Crystal record: Cr4SeS7 (Cm)

This crystal was derived from CrS2 (P63/mmc) by replacing 12.5% of the S by Se in an ordered pattern.

The geometry is from rVV10 (our DFT code, 420 eV cutoff) under symmetry constraints. Single-point runs followed with the hybrid HSE06 (our DFT code). Values from r2SCAN+rVV10 (our DFT code) follow a separate relaxation.

Computing times, on virtual CPUs of a shared AMD EPYC server
Method | k-points | One run
rVV10 (our DFT code) | 7×7×7 | 1.7 min on 2 CPUs
r2SCAN+rVV10 (our DFT code) | 7×7×7 | 90 s on 2 CPUs
TASK (VASP) | 7×7×7 | not given
HSEsol (our DFT code) | 4×4×4 | 90 s on 2 CPUs
HSE06 (our DFT code) | 4×4×4 | 96 s on 2 CPUs
HSE06 (VASP) | 4×4×4 | not given
One run is the wall time to compute the 12-atom cell from scratch, at fixed geometry with those k-points, plus any analysis of its bands, orbitals and charges, which differs between methods.

The properties listed below are for a state with no moment on Cr. The formation energy's elemental references include the S8 molecule. The geometry comes from the rVV10 functional, which tends to make lattice constants too large, by up to about 3%. A review of the runs doubts the band gap from r2SCAN+rVV10 (our DFT code), TASK (VASP), HSEsol (our DFT code), HSE06 (our DFT code) and HSE06 (VASP), as a missing or small moment may come from starting with too little spin, or none.

The crystal is monoclinic (Cm). Its primitive cell in fractional coordinates:
a, b, c = 3.103, 5.373, 12.749 Å; α, β, γ = 102.22°, 96.99°, 90°
Se 0.9389 0.2753 0.8777
S 0.4317 0.7687 0.8634
S 0.0668 0.7307 0.1337
S 0.567 0.2296 0.1341
S 0.1859 0.8495 0.3719
S 0.686 0.3498 0.3719
S 0.8141 0.1502 0.6281
S 0.3123 0.6488 0.6247
Cr 0.8723 0.8716 0.7446
Cr 0.3722 0.3795 0.7444
Cr 0.6263 0.6232 0.2526
Cr 0.1265 0.1232 0.253

Property | Method and value
Band gap (eV) | rVV10 gives 0.29, HSE06 gives 0.73, r2SCAN+rVV10 gives 0.42
Formation energy (eV/atom) | rVV10 gives −0.707, r2SCAN+rVV10 gives −0.706
Volume per atom (Å³) | rVV10 gives 17.18, r2SCAN+rVV10 gives 16.75
Bulk modulus (GPa) | rVV10 gives 52, r2SCAN+rVV10 gives 51

At 0 K, rVV10 finds no imaginary vibration at the zone centre.